Crystal record: HfZr2TiN4 (Imma)

This crystal was modelled from HfZr2TiN4 (Cmmm; itself made from TiN by substitution) by rearranging the Ti and Zr atoms into a pattern of space group Imma.

VASP relaxed the cell in PBE, with PBE PAW potentials (N, Ti_sv, Zr_sv, Hf_pv), a 520 eV cutoff, Gaussian smearing of 0.1 eV. A copy was also relaxed with the machine-learned potential PET-OMAD-S.

Computing times, on virtual CPUs of a shared server
Method | k-points | One run
PBE (VASP) | 6×6×6 | 2.7 min on 6 CPUs
r2SCAN (VASP) | 6×6×6 | 7.5 min on 8 CPUs
PET-OMAD-S | n/a | under 1 s on 1 CPU
One run is the wall time to compute the 16-atom cell from scratch, at fixed geometry with those k-points, plus any analysis of its bands, orbitals and charges, which differs between methods.

The density of states is a broadened average over interpolated bands, and can be 20% or more from the value at the Fermi level itself. The k-mesh alone can make changes of about 3% in the density of states, so its trend here is hardly resolved.

Property | Method and value
Formation energy (eV/atom) | PBE gives −1.725, PET-OMAD-S gives −1.927
Volume per atom (Å³) | PBE gives 11.49, PET-OMAD-S gives 11.15
Bulk modulus (GPa) | PET-OMAD-S gives 242
Density of states within 0.4 eV of E_F (states/eV per atom) | PBE gives 0.39

It has no band gap in PBE, and the states at the Fermi level are mainly Ti d and Zr d.

At 0 K, PET-OMAD-S finds no imaginary vibration at the zone centre. In PBE another ordering, of space group P2/m, lies 8 meV/atom lower.

{"space_group": "Imma (No. 74)", "abc_angstrom": [6.378, 9.026, 6.385], "angles": [90, 90, 90], "sites": [["N", "8g", 0.25, 0.0028, 0.75], ["N", "4e", 0, 0.75, 0.0054], ["N", "4e", 0, 0.25, 0.5059], ["Zr", "4c", 0.25, 0.25, 0.25], ["Ti", "4a", 0, 0, 0], ["Zr", "4b", 0, 0, 0.5], ["Hf", "4d", 0.25, 0.25, 0.75]]}